Trigonal La2TeH4 from first principles

The starting structure is a calculated one from the Alexandria database (agm005857059).

How was it computed?
Our DFT code relaxed the cell in PBEsol, with our DFT code's soft PAW datasets, plane waves to 420 eV, Gaussian smearing of 0.1 eV. That geometry also served for optB86b-vdW+SOC (VASP). A copy was also relaxed with the hybrid HSE06 (our DFT code) and the machine-learned potential MACE-MPA-0.

Computing times, on virtual CPUs of a shared AMD EPYC server
Method | k-points | One run
PBEsol (our DFT code) | 10×10×10 | 31 s on 1 CPU
optB86b-vdW+SOC (VASP) | 10×10×10 | not given
r2SCAN (our DFT code) | 10×10×10 | 31 s on 1 CPU
mBEEF (VASP) | 10×10×10 | not given
ωB97X (VASP) | 4×4×4 | not given
HSE06 (our DFT code) | 10×10×10 | 2.9 min on 12 CPUs
RPA@r2SCAN (VASP) | n/a | not given
MACE-MPA-0 | n/a | under 1 s on 1 CPU
One run is the wall time to compute the 7-atom cell from scratch, at fixed geometry with those k-points, plus any analysis of its bands, orbitals and charges, which differs between methods. Semilocal runs correct the energies, forces and stresses of ωB97X (VASP) for a coarse k-mesh, and a single run's time leaves them out. The RPA's time for a cell covers about twenty starts of its program, on the primitive cell and several k-meshes, which count as one run.

Where are the atoms?
data_La2TeH4
_symmetry_space_group_name_H-M 'R-3m'
_symmetry_Int_Tables_number 166
_cell_length_a 4.068
_cell_length_b 4.068
_cell_length_c 23.448
_cell_angle_alpha 90
_cell_angle_beta 90
_cell_angle_gamma 120
loop_
_atom_site_label
_atom_site_fract_x
_atom_site_fract_y
_atom_site_fract_z
H1 0 0 0.1356
H2 0 0 0.4353
Te1 0 0 0
La1 0 0 0.2389

What does the calculation predict?
Property | PBEsol | HSE06 | optB86b-vdW+SOC | MACE-MPA-0
Band gap (eV) | 1.78 | 2.57 | 1.86 | n/a
Formation energy (eV/atom) | −0.920 | −1.023 | n/a | −0.935
Volume per atom (Å³) | 16.00 | 16.55 | n/a | 16.81
Bulk modulus (GPa) | 69 | n/a | n/a | 60
Harmonic-mean electron mass (m_e) | 0.713 | 0.575 | n/a | n/a
Harmonic-mean hole mass (m_e) | 0.64 | 0.61 | 0.86 | n/a
Shear modulus (GPa) | 41 | n/a | n/a | 39

In PBEsol the gap is indirect; the valence edge is mainly H s and Te p; the conduction edge is mainly La d. ωB97X typically makes a semiconductor's gap 4.2 eV too wide. The hybrid ωB97X in the program VASP disagrees on the band gap, giving 6.87 eV.

What is known of its stability?
At 0 K, PBEsol finds no imaginary vibration at the zone centre. The RPA's numerical error is about 5 meV per atom in a crystal with a clear gap and 15 in one without, or at times three times that, so it doesn't resolve smaller differences. In RPA@r2SCAN (VASP), at the PBEsol geometry and so with some strain energy, this crystal's formation energy from the elements is −0.955 eV/atom.